Relaxed structures: Al7P4As3

One point defect at a time was put into Al7P4As3: As-on-P antisite (site 1 of 2); P vacancy (site 2 of 2); P interstitial. The perfect cell has 28 atoms. Its lattice was held, and the atoms relaxed.

Al7P4As3 (P1), relaxed in HSE06 (VASP):
28
Lattice="-6.2186 2.7807 -0.0037 1.2376 5.5591 -8.695 1.2387 -5.5612 -8.6962" pbc="T T T"
Al -3.072 1.599 -15.505
As 1.219 0.197 -14.887
P -2.475 0.198 -13.676
Al 1.857 1.676 -13.043
P -0.028 2.978 -12.414
Al -1.835 1.543 -11.824
As -3.723 2.978 -11.203
Al 0.568 -1.181 -10.586
Al 0.567 4.379 -10.585
P -1.259 0.195 -9.948
P -1.26 5.756 -9.948
Al -3.069 -1.204 -9.295
Al -3.07 4.357 -9.295
As 1.238 -2.582 -8.696
As 1.238 2.978 -8.695
Al -0.673 -3.984 -8.1
Al -0.673 1.576 -8.1
P -2.482 -2.584 -7.447
P -2.483 2.976 -7.446
Al -4.31 1.6 -6.81
As -0.019 0.198 -6.192
Al -1.907 -1.236 -5.571
Al -1.908 4.324 -5.57
P -3.714 0.199 -4.98
Al 0.619 1.677 -4.348
P -1.267 2.979 -3.719
Al -3.073 1.544 -3.129
As -4.961 2.979 -2.507

Al7P4As3 (P1), relaxed in PBEsol (GPAW):
28
Lattice="-6.2223 2.7797 -0.0043 1.241 5.5652 -8.6998 1.2374 -5.5616 -8.698" pbc="T T T"
Al -3.072 1.605 -15.511
As 1.218 0.201 -14.89
P -2.476 0.201 -13.684
Al 1.86 1.686 -13.049
P -0.029 2.983 -12.417
Al -1.834 1.544 -11.831
As -3.723 2.981 -11.211
Al 0.567 -1.176 -10.589
Al 0.569 4.387 -10.59
P -1.262 0.198 -9.952
P -1.26 5.762 -9.953
Al -3.07 -1.204 -9.298
Al -3.068 4.359 -9.299
As 1.238 -2.581 -8.698
As 1.24 2.983 -8.699
Al -0.676 -3.985 -8.103
Al -0.674 1.578 -8.104
P -2.482 2.979 -7.45
P -2.484 -2.585 -7.449
Al -4.311 1.603 -6.812
As -0.021 0.2 -6.191
Al -1.91 -1.239 -5.571
Al -1.908 4.324 -5.572
P -3.715 0.199 -4.985
Al 0.62 1.685 -4.35
P -1.268 2.981 -3.719
Al -3.073 1.542 -3.132
As -4.963 2.979 -2.512

Al7P4As3 (P1), relaxed in r2SCAN (VASP):
28
Lattice="-6.2136 2.7759 0.0012 1.2482 5.5602 -8.7019 1.2434 -5.5541 -8.6987" pbc="T T T"
Al -3.054 1.602 -15.509
As 1.232 0.203 -14.895
P -2.462 0.202 -13.678
Al 1.87 1.679 -13.051
P -0.015 2.981 -12.421
Al -1.821 1.547 -11.828
As -3.709 2.979 -11.204
Al 0.578 -1.176 -10.59
Al 0.58 4.381 -10.591
P -1.249 0.199 -9.951
P -1.247 5.756 -9.953
Al -3.059 -1.2 -9.296
Al -3.056 4.357 -9.297
As 1.244 -2.576 -8.7
As 1.247 2.981 -8.701
Al -0.666 -3.978 -8.101
Al -0.664 1.579 -8.103
P -2.476 -2.581 -7.447
P -2.473 2.976 -7.448
Al -4.3 1.599 -6.809
As -0.014 0.2 -6.195
Al -1.901 -1.233 -5.571
Al -1.899 4.324 -5.573
P -3.708 0.199 -4.978
Al 0.624 1.676 -4.351
P -1.261 2.978 -3.721
Al -3.067 1.544 -3.127
As -4.955 2.976 -2.504

A neutral As-on-P antisite (site 1 of 2) in Al7P4As3 (P1), 28-atom cell, relaxed in HSE06 (VASP):
28
Lattice="-6.2186 2.7807 -0.0037 1.2376 5.5591 -8.695 1.2387 -5.5612 -8.6962" pbc="T T T"
Al -3.072 1.596 -15.503
As 1.212 0.181 -14.886
P -2.477 0.196 -13.675
Al 1.818 1.634 -13.022
P -0.035 2.965 -12.402
Al -1.845 1.538 -11.82
As -3.726 2.967 -11.185
Al 0.564 -1.182 -10.582
Al 0.572 4.379 -10.586
P -1.262 0.194 -9.946
P -1.248 5.758 -9.941
Al -3.072 -1.198 -9.287
Al -3.066 4.372 -9.303
As 1.229 -2.585 -8.702
As 1.238 2.982 -8.697
Al -0.669 -3.994 -8.093
Al -0.678 1.584 -8.107
P -2.478 -2.599 -7.456
P -2.478 2.993 -7.465
Al -4.319 1.64 -6.861
As -0.018 0.213 -6.201
Al -1.861 -1.275 -5.587
Al -1.916 4.319 -5.575
As -3.712 0.199 -4.984
Al 0.619 1.678 -4.347
P -1.258 2.992 -3.72
Al -3.056 1.58 -3.087
As -4.964 2.991 -2.498

A neutral As-on-P antisite (site 1 of 2) in Al7P4As3 (P1), 28-atom cell, relaxed in PBEsol (GPAW):
28
Lattice="-6.2223 2.7797 -0.0043 1.241 5.5652 -8.6998 1.2374 -5.5616 -8.698" pbc="T T T"
Al -3.072 1.601 -15.509
As 1.211 0.185 -14.888
P -2.477 0.199 -13.683
Al 1.82 1.642 -13.025
P -0.036 2.969 -12.404
Al -1.844 1.538 -11.826
As -3.726 2.968 -11.19
Al 0.563 -1.178 -10.586
Al 0.573 4.387 -10.592
P -1.265 0.196 -9.95
P -1.247 5.764 -9.947
Al -3.074 -1.198 -9.29
Al -3.064 4.377 -9.308
As 1.227 -2.584 -8.704
As 1.24 2.986 -8.701
Al -0.672 -3.996 -8.095
Al -0.678 1.586 -8.112
P -2.481 -2.6 -7.459
P -2.477 2.997 -7.471
Al -4.32 1.645 -6.866
As -0.019 0.215 -6.201
Al -1.862 -1.279 -5.588
Al -1.917 4.319 -5.578
As -3.714 0.199 -4.99
Al 0.62 1.686 -4.348
P -1.259 2.995 -3.721
Al -3.055 1.579 -3.09
As -4.966 2.992 -2.502

A neutral As-on-P antisite (site 1 of 2) in Al7P4As3 (P1), 28-atom cell, relaxed in r2SCAN (VASP):
28
Lattice="-6.2136 2.7759 0.0012 1.2482 5.5602 -8.7019 1.2434 -5.5541 -8.6987" pbc="T T T"
Al -3.054 1.599 -15.507
As 1.226 0.188 -14.894
P -2.463 0.2 -13.678
Al 1.831 1.638 -13.029
P -0.021 2.968 -12.41
Al -1.831 1.542 -11.824
As -3.712 2.967 -11.186
Al 0.574 -1.177 -10.587
Al 0.584 4.381 -10.593
P -1.252 0.197 -9.949
P -1.235 5.758 -9.946
Al -3.061 -1.194 -9.288
Al -3.053 4.372 -9.305
As 1.235 -2.58 -8.706
As 1.247 2.984 -8.703
Al -0.662 -3.988 -8.095
Al -0.668 1.587 -8.11
P -2.472 -2.595 -7.455
P -2.469 2.992 -7.467
Al -4.309 1.638 -6.859
As -0.012 0.215 -6.204
Al -1.855 -1.271 -5.587
Al -1.906 4.319 -5.578
As -3.707 0.199 -4.982
Al 0.624 1.678 -4.35
P -1.253 2.991 -3.722
Al -3.05 1.58 -3.086
As -4.958 2.988 -2.495

A neutral P vacancy (site 2 of 2) in Al7P4As3 (P1), 28-atom cell, spin-polarized, relaxed in HSE06 (VASP):
27
Lattice="-6.2186 2.7807 -0.0037 1.2376 5.5591 -8.695 1.2387 -5.5612 -8.6962" pbc="T T T"
Al -3.003 1.855 -15.383
As 1.102 0.363 -14.98
P -2.523 0.219 -13.673
Al 1.809 1.691 -13.05
P -0.067 2.961 -12.371
Al -1.839 1.487 -11.769
As -3.705 2.994 -11.208
Al 0.658 -1.237 -10.575
Al 0.575 4.392 -10.55
P -1.268 5.783 -9.974
P -1.167 0.155 -9.892
Al -3.078 4.398 -9.287
Al -2.815 -1.448 -9.203
As -4.822 0.07 -8.722
As -4.916 5.878 -8.588
Al -0.782 -3.758 -8.255
Al -0.634 1.602 -8.051
P -2.494 2.984 -7.453
Al -4.328 1.572 -6.854
As -0.126 0.061 -6.208
Al -2.106 -1.422 -5.603
Al -1.927 4.369 -5.597
P -3.753 0.183 -5.012
Al 0.573 1.628 -4.38
P -1.269 2.993 -3.751
Al -3.071 1.528 -3.18
As -4.939 2.964 -2.511

A neutral P vacancy (site 2 of 2) in Al7P4As3 (P1), 28-atom cell, spin-polarized, relaxed in PBEsol (GPAW):
27
Lattice="-6.2223 2.7797 -0.0043 1.241 5.5652 -8.6998 1.2374 -5.5616 -8.698" pbc="T T T"
Al -2.968 1.904 -15.395
As 1.101 0.378 -14.998
P -2.524 0.231 -13.692
Al 1.806 1.702 -13.057
P -0.079 2.967 -12.379
Al -1.841 1.477 -11.767
As -3.708 2.996 -11.215
Al 0.659 -1.239 -10.573
Al 0.578 4.401 -10.556
P -1.267 5.793 -9.977
P -1.169 0.149 -9.878
Al -3.079 4.405 -9.292
Al -2.798 -1.483 -9.165
As -4.818 0.051 -8.728
As -4.91 5.897 -8.579
Al -0.808 -3.733 -8.256
Al -0.628 1.609 -8.045
P -2.495 2.987 -7.459
Al -4.334 1.573 -6.862
As -0.141 0.046 -6.2
Al -2.136 -1.459 -5.638
Al -1.925 4.375 -5.605
P -3.754 0.178 -5.023
Al 0.575 1.636 -4.388
P -1.27 3 -3.755
Al -3.067 1.522 -3.189
As -4.931 2.97 -2.508

A neutral P vacancy (site 2 of 2) in Al7P4As3 (P1), 28-atom cell, spin-polarized, relaxed in r2SCAN (VASP):
27
Lattice="-6.2136 2.7759 0.0012 1.2482 5.5602 -8.7019 1.2434 -5.5541 -8.6987" pbc="T T T"
Al -2.981 1.854 -15.392
As 1.12 0.361 -14.982
P -2.509 0.222 -13.675
Al 1.823 1.695 -13.056
P -0.053 2.966 -12.382
Al -1.825 1.493 -11.774
As -3.692 2.993 -11.209
Al 0.665 -1.229 -10.581
Al 0.587 4.393 -10.56
P -1.255 5.781 -9.979
P -1.159 0.16 -9.897
Al -3.064 4.396 -9.289
Al -2.814 -1.435 -9.202
As -4.817 0.077 -8.72
As -4.904 5.873 -8.593
Al -0.77 -3.763 -8.249
Al -0.625 1.604 -8.056
P -2.484 2.984 -7.454
Al -4.316 1.573 -6.85
As -0.116 0.067 -6.209
Al -2.097 -1.418 -5.611
Al -1.918 4.367 -5.598
P -3.745 0.183 -5.009
Al 0.58 1.63 -4.381
P -1.263 2.992 -3.752
Al -3.065 1.527 -3.178
As -4.933 2.961 -2.506

A neutral P interstitial in Al7P4As3 (P1), 28-atom cell, spin-polarized, relaxed in HSE06 (VASP):
29
Lattice="-6.2186 2.7807 -0.0037 1.2376 5.5591 -8.695 1.2387 -5.5612 -8.6962" pbc="T T T"
Al -3.063 1.589 -15.501
As 1.27 0.207 -14.87
P -2.467 0.212 -13.668
Al -4.323 4.397 -13.009
P 0.013 2.906 -12.467
Al -1.841 1.547 -11.804
As -3.851 2.827 -11.205
Al 0.601 4.336 -10.68
Al 0.461 -1.277 -10.602
P -1.762 4.963 -10.511
P -1.284 0.185 -9.939
Al -3.1 -1.191 -9.29
Al -3.415 4.117 -9.181
As 1.136 3.016 -8.681
As -4.89 0.342 -8.635
Al -0.734 1.576 -8.084
Al -0.574 -3.708 -7.816
P -2.533 -2.516 -7.398
P -2.493 2.988 -7.36
Al -4.292 1.655 -6.725
As -0.036 0.214 -6.175
Al -1.88 4.403 -5.585
Al -1.917 -1.212 -5.528
P -3.732 0.192 -4.974
Al -5.569 4.448 -4.34
P -1.244 2.995 -3.821
Al -2.997 1.562 -3.207
As -4.888 2.937 -2.51
P -1.708 0.948 -1.219

A neutral P interstitial in Al7P4As3 (P1), 28-atom cell, spin-polarized, relaxed in PBEsol (GPAW) (doubtful):
29
Lattice="-6.2223 2.7797 -0.0043 1.241 5.5652 -8.6998 1.2374 -5.5616 -8.698" pbc="T T T"
Al -3.061 1.584 -15.501
As 1.272 0.2 -14.863
P -2.462 0.212 -13.666
Al -4.304 4.412 -13.009
P 0.023 2.912 -12.466
Al -1.829 1.551 -11.806
As -3.846 2.82 -11.213
Al 0.581 4.354 -10.67
Al 0.45 -1.286 -10.604
P -1.79 4.98 -10.581
P -1.288 0.182 -9.941
Al -3.11 -1.195 -9.295
Al -3.43 4.14 -9.199
As 1.121 3.03 -8.679
As -4.897 0.345 -8.64
Al -0.74 1.573 -8.089
Al -0.581 -3.705 -7.806
P -2.547 -2.515 -7.398
P -2.487 3.01 -7.381
Al -4.291 1.679 -6.74
As -0.04 0.219 -6.174
Al -1.882 4.398 -5.581
Al -1.913 -1.218 -5.526
P -3.724 0.201 -4.992
Al -5.559 4.444 -4.336
P -1.238 2.981 -3.819
Al -3.006 1.55 -3.194
As -4.892 2.928 -2.507
P -1.669 0.94 -1.213

A neutral P interstitial in Al7P4As3 (P1), 28-atom cell, spin-polarized, relaxed in r2SCAN (VASP):
29
Lattice="-6.2136 2.7759 0.0012 1.2482 5.5602 -8.7019 1.2434 -5.5541 -8.6987" pbc="T T T"
Al -3.043 1.591 -15.506
As 1.282 0.209 -14.88
P -2.45 0.214 -13.674
Al -4.307 4.399 -13.016
P 0.028 2.914 -12.472
Al -1.824 1.549 -11.812
As -3.835 2.828 -11.215
Al 0.6 4.353 -10.681
Al 0.475 -1.27 -10.608
P -1.757 4.964 -10.507
P -1.27 0.189 -9.944
Al -3.083 -1.188 -9.292
Al -3.411 4.118 -9.186
As 1.141 3.022 -8.689
As -4.873 0.343 -8.635
Al -0.724 1.58 -8.087
Al -0.562 -3.699 -7.814
P -2.525 -2.514 -7.4
P -2.486 2.989 -7.366
Al -4.281 1.655 -6.723
As -0.03 0.217 -6.179
Al -1.872 4.397 -5.588
Al -1.91 -1.211 -5.531
P -3.725 0.191 -4.972
Al -5.556 4.442 -4.338
P -1.238 2.99 -3.821
Al -2.989 1.549 -3.192
As -4.878 2.932 -2.507
P -1.71 0.945 -1.207
